Computed properties of Zr2Ti2CoIrSi4 (C222)

Zr2Ti2CoIrSi4 was derived from ZrTaCoSi2 (I-4m2; itself made from Co2ZrSi2 by substitution) by replacing 50% of the Co by Ir in an ordered pattern, then replacing Ta by Ti.

r2SCAN: meta-GGA DFT, gave the structure
HSE06: hybrid DFT, relaxed for itself
PBEsol: plane-wave DFT, relaxed for itself

Computing times, on virtual CPUs of a shared AMD EPYC server
Method | k-points | One run
r2SCAN | 7×6×7 | 1.7 min on 2 CPUs
PBEsol | 7×6×7 | 2.2 min on 1 CPU
r2SCAN (second run) | 7×6×7 | 5.3 min on 2 CPUs
HSE06 | 7×6×7 | 1.7 min on 12 CPUs
HSE12s | 7×6×7 | 1.8 min on 12 CPUs
PBEsol+DMFT (w2dynamics) | 6×8×8 | not given
One run is the wall time to compute the 10-atom cell from scratch, at fixed geometry with those k-points, plus any analysis of its bands, orbitals and charges, which differs between methods. DMFT's k-points and times are for primitive cells, which can have fewer atoms, and one run covers its bands and all the iterations of its loop.

r2SCAN tends to overstate a metal's moments. HSE06 tends to make a metal's bands too wide and its moments too large, so a GGA is often nearer to measurement. Bulk Zr2Ti2CoIrSi4 was computed with parallel spins. At its relaxed geometry under PBEsol, one antiparallel start ends within 15 meV per magnetic atom, so the true order is left open. That test may not hold for r2SCAN, which finds much larger moments.

The crystal is orthorhombic (C222). Its primitive cell in extended XYZ format, in Å:
10
Lattice="3.8401 3.8401 0 3.8376 -3.8376 0 -1.9201 -1.9201 -5.3175" pbc="T T T"
Si 5.681 -1.919 -1.147
Si 1.996 -1.918 -1.147
Si 3.838 -0.076 -4.17
Si 3.839 -3.761 -4.17
Ir -0.001 -1.919 -2.659
Co 3.838 -1.918 -2.659
Zr 0.017 -0.017 0
Zr 3.822 0.018 0
Ti 1.919 0.001 -2.659
Ti 1.918 -3.838 -2.659

At 0 K, r2SCAN finds no imaginary vibration at the zone centre.

Formation energy (eV/atom): r2SCAN gives −0.727, HSE06 gives −0.777, PBEsol gives −0.749
Spin moment per atom (μB): r2SCAN gives 0.21, HSE06 gives 0.23, PBEsol gives 0.10
Volume per atom (Å³): r2SCAN gives 15.67, HSE06 gives 15.64, PBEsol gives 15.34
Bulk modulus (GPa): PBEsol gives 169

It has no band gap in r2SCAN, and the states at the Fermi level are mainly Ti d and Zr d. It has none in HSE06 or HSE12s either. Dynamical mean-field theory (PBEsol+DMFT in w2dynamics; U = 7.3 eV and J = 0.88 eV on Co d; U = 3.7 eV and J = 0.57 eV on Ti d) describes the paramagnet at 600 K. Such results depend on U and J. The paramagnet is a Fermi liquid. It has a mass enhancement of 1.3 and no large unscreened d moment.